Relaxed structures: Si3N4

One point defect at a time was put into Si3N4: Si vacancy; Li interstitial. The perfect cell has 28 atoms. Its lattice was held, and the atoms relaxed.

A neutral Li interstitial in Si3N4 (I-43d), 28-atom cell, relaxed in PBEsol (VASP):
29
Lattice="0 6.4567 0 6.4567 0 0 0 0 -6.4567" pbc="T T T"
N 3.008 3.444 -6.269
N 3.396 6.281 -6.258
Si 6.419 4.833 -5.665
N 5.031 1.814 -5.171
N 1.373 1.433 -5.082
Si 2.319 0.014 -4.878
Li 4.639 0.014 -4.878
Si 4.041 3.242 -4.878
N 1.373 5.051 -4.674
N 5.031 4.67 -4.585
Si 6.419 1.651 -4.09
N 3.396 0.203 -3.497
N 3.008 3.04 -3.486
Si 1.619 4.05 -3.27
N 0.21 3.047 -3.072
N 6.238 0.232 -3.049
Si 4.785 5.695 -2.964
Si 3.204 1.628 -2.493
N 1.823 5.058 -1.855
N 4.625 4.562 -1.74
Si 0.823 0.014 -1.649
N 4.625 1.922 -1.559
Si 5.702 3.242 -1.649
N 1.823 1.426 -1.444
Si 3.204 4.856 -0.805
Si 4.785 0.789 -0.335
N 0.21 3.437 -0.227
N 6.238 6.252 -0.25
Si 1.619 2.433 -0.029
